Crystal record: Lu4HfN4 (I4/m)

This crystal was modelled from Sc4HfN4 (I4/m) by replacing Sc by Lu.

Method
r2SCAN: meta-GGA DFT (VASP), gave the structure
PBEsol: plane-wave DFT (VASP), relaxed for itself
PET-OMat-S: machine-learned potential, relaxed for itself

Computing times, on virtual CPUs of a shared Intel Xeon server
Method | k-points | One run
r2SCAN (VASP) | 8×8×8 | not given
r2SCAN (GPAW) | 8×8×8 | 16 min on 8 CPUs
PBEsol (VASP) | 8×8×8 | not given
OFR2 (VASP) | 8×8×8 | not given
PET-OMat-S | n/a | under 1 s on 1 CPU
One run is the wall time to compute the 9-atom cell from scratch, at fixed geometry with those k-points, plus any analysis of its bands, orbitals and charges, which differs between methods.

The density of states is a broadened average over interpolated bands, and can be 20% or more from the value at the Fermi level itself. The k-mesh alone can make changes of about 3% in the density of states, so its trend here is hardly resolved.

Structure
Tetragonal, I4/m (No. 87), with a = 7.398 Å, c = 4.762 Å
N 8h (0.289, 0.094, 0)
Lu 8h (0.192, 0.393, 0)
Hf 2a (0, 0, 0)

Properties
Method | Formation energy (eV/atom) | Volume per atom (Å³) | Bulk modulus (GPa) | Density of states within 0.4 eV of E_F (states/eV per atom)
r2SCAN | −1.795 | 14.48 | n/a | 0.34
PBEsol | −1.720 | 14.14 | n/a | 0.32
PET-OMat-S | −1.656 | 14.58 | 146 | n/a

It has no band gap in r2SCAN, and the states at the Fermi level are mainly Lu d and Hf d.

Stability
At 0 K, PET-OMat-S finds no imaginary vibration in a supercell of 72 atoms.